Relaxed structures: GaAl2SbAs2

Films of GaAl2SbAs2 with (100) faces were cut to different thicknesses. Each has the bulk's composition, and bare surfaces. Indices refer to the conventional cell of the ordered crystal (I-4m2). The in-plane lattice was held at the bulk's, and all atoms relaxed.

The (100) surface of GaAl2SbAs2 (I-4m2), 4.2 Å film, relaxed in r2SCAN (VASP):
12
Lattice="17.5365 0 0 0 4.1337 0 0 0 15.0897" pbc="T T F"
Sb 4.071 0 5.582
As 10.21 0 6.516
As 15.707 0 6.839
Al 3.083 2.067 6.837
Ga 9.091 2.067 7.237
Al 6.064 0 7.274
Al 14.832 2.067 7.816
Ga 0.323 0 7.853
Al 11.851 0 8.252
As 6.938 2.067 8.251
As 1.442 2.067 8.574
Sb 12.839 2.067 9.508

The (100) surface of GaAl2SbAs2 (I-4m2), 4.2 Å film, relaxed in PBE (GPAW):
12
Lattice="17.7095 0 0 0 4.1809 0 0 0 15.0897" pbc="T T F"
Sb 4.117 0 5.61
As 10.305 0 6.468
As 15.857 0 6.754
Al 3.124 2.091 6.871
Ga 9.174 2.091 7.244
Al 6.123 0 7.318
Ga 0.32 0 7.845
Al 14.978 2.091 7.772
Al 11.978 0 8.218
As 7.002 2.091 8.335
As 1.45 2.091 8.622
Sb 12.972 2.091 9.479

The (100) surface of GaAl2SbAs2 (I-4m2), 6.3 Å film, relaxed in r2SCAN (VASP):
18
Lattice="17.5365 0 0 0 4.1337 0 0 0 17.1795" pbc="T T F"
Sb 4.413 0 6.155
As 16.213 0 6.348
As 10.125 0 6.37
Al 3.044 2.067 6.94
Al 15.008 2.067 6.884
Ga 8.931 2.067 6.97
Al 5.649 0 8.59
Al 11.272 0 8.59
Ga 17.33 0 8.59
As 1.234 2.067 8.59
As 7.076 2.067 8.59
Sb 12.953 2.067 8.59
Al 3.044 2.067 10.239
Ga 8.931 2.067 10.21
Al 15.008 2.067 10.296
As 10.125 0 10.809
As 16.213 0 10.831
Sb 4.413 0 11.025

The (100) surface of GaAl2SbAs2 (I-4m2), 6.3 Å film, relaxed in PBE (GPAW):
18
Lattice="17.7095 0 0 0 4.1809 0 0 0 17.1795" pbc="T T F"
Sb 4.46 0 6.137
As 10.254 0 6.333
As 16.361 0 6.309
Al 3.096 2.091 6.946
Al 15.144 2.091 6.888
Ga 9.029 2.091 6.951
Al 5.686 0 8.59
Al 11.375 0 8.59
Ga 17.476 0 8.59
As 1.245 2.091 8.59
As 7.134 2.091 8.59
Sb 13.064 2.091 8.59
Al 3.096 2.091 10.233
Ga 9.029 2.091 10.228
Al 15.144 2.091 10.292
As 10.254 0 10.846
As 16.361 0 10.871
Sb 4.46 0 11.042

The (100) surface of GaAl2SbAs2 (I-4m2), 8.4 Å film, relaxed in r2SCAN (VASP):
24
Lattice="17.5365 0 0 0 4.1337 0 0 0 19.2692" pbc="T T F"
Sb 4.364 0 6.222
As 10.031 0 6.279
As 16.36 0 6.369
Al 15.165 2.067 6.924
Ga 8.931 2.067 7.039
Al 3.101 2.067 7.19
Al 11.384 0 8.334
Al 5.747 0 8.522
Sb 13.031 2.067 8.466
Ga 17.433 0 8.592
As 7.142 2.067 8.681
As 1.298 2.067 8.812
As 10.066 0 10.458
As 15.91 0 10.588
Ga 8.665 2.067 10.677
Al 14.515 2.067 10.747
Sb 4.263 0 10.803
Al 2.615 2.067 10.935
Al 11.87 0 12.079
Ga 0.163 0 12.231
Al 6.397 0 12.345
As 7.592 2.067 12.9
As 1.263 2.067 12.991
Sb 13.132 2.067 13.048

The (100) surface of GaAl2SbAs2 (I-4m2), 8.4 Å film, relaxed in PBE (GPAW):
24
Lattice="17.7095 0 0 0 4.1809 0 0 0 19.2692" pbc="T T F"
Sb 4.404 0 6.184
As 10.171 0 6.231
As 16.496 0 6.314
Al 15.295 2.091 6.921
Ga 9.042 2.091 7.015
Al 3.157 2.091 7.183
Al 11.501 0 8.331
Al 5.791 0 8.497
Sb 13.151 2.091 8.483
Ga 17.591 0 8.571
As 7.201 2.091 8.665
As 1.312 2.091 8.8
As 10.166 0 10.469
As 16.056 0 10.604
Ga 8.736 2.091 10.698
Sb 4.297 0 10.786
Al 14.646 2.091 10.772
Al 2.647 2.091 10.939
Al 12.011 0 12.086
Ga 0.187 0 12.254
Al 6.44 0 12.348
As 1.316 2.091 13.038
As 7.641 2.091 12.955
Sb 13.259 2.091 13.085
